Crystal record: Mo2Ta3NbAl2C6 (Pm)

This crystal was built from TiNb2AlC3 (R3m; itself made from Nb4C3 by substitution) by replacing Ti by Mo, then replacing 75% of the Nb by Ta in an ordered pattern.

How was it computed?
The geometry is from r2SCAN (VASP, 520 eV cutoff) under symmetry constraints. Values from PBEsol (VASP) and the machine-learned potential PET-MAD-S 1.6 follow a separate relaxation.

Computing times, on virtual CPUs of a shared Intel Xeon server
Method | k-points | One run
r2SCAN (VASP) | 11×7×4 | not given
r2SCAN (GPAW) | 11×7×4 | 5.5 min on 8 CPUs
PBEsol (VASP) | 11×7×4 | not given
PET-MAD-S 1.6 | n/a | under 1 s on 1 CPU
One run is the wall time to compute the 14-atom cell from scratch, at fixed geometry with those k-points, plus any analysis of its bands, orbitals and charges, which differs between methods.

The formation energy's elemental references include diamond-cubic C. The density of states is a broadened average over interpolated bands, and can be 20% or more from the value at the Fermi level itself. The k-mesh alone can make changes of about 3% in the density of states, so its trend here is hardly resolved.

What does the calculation predict?
Method | Formation energy (eV/atom) | Volume per atom (Å³) | Bulk modulus (GPa) | Density of states within 0.4 eV of E_F (states/eV per atom)
r2SCAN | −0.298 | 11.62 | n/a | 0.36
PBEsol | −0.248 | 11.45 | n/a | 0.37
PET-MAD-S 1.6 | −0.287 | 11.52 | 236 | n/a

It has no band gap in r2SCAN.

What is known of its stability?
At 0 K, PET-MAD-S 1.6 finds no imaginary vibration in a supercell of 56 atoms. Its r2SCAN energy of mixing from MoNb2AlC3 and MoTa2AlC3 in the R3m structure is −5 meV/atom.

Where are the atoms?
Monoclinic, Pm (No. 6), with a = 5.372 Å, b = 3.101 Å, c = 9.930 Å, β = 100.4°
C 1a (0.754, 0, 0.258), 1b (0.252, 1/2, 0.259), 1a (0.997, 0, 0.991), 1b (0.497, 1/2, 0.991), 1a (0.246, 0, 0.738), 1b (0.745, 1/2, 0.737)
Al 1b (0.125, 1/2, 0.874), 1a (0.624, 0, 0.874)
Mo 1a (0.878, 0, 0.632), 1b (0.376, 1/2, 0.632)
Ta 1b (0.875, 1/2, 0.125), 1a (0.376, 0, 0.126), 1a (0.127, 0, 0.382)
Nb 1b (0.628, 1/2, 0.382)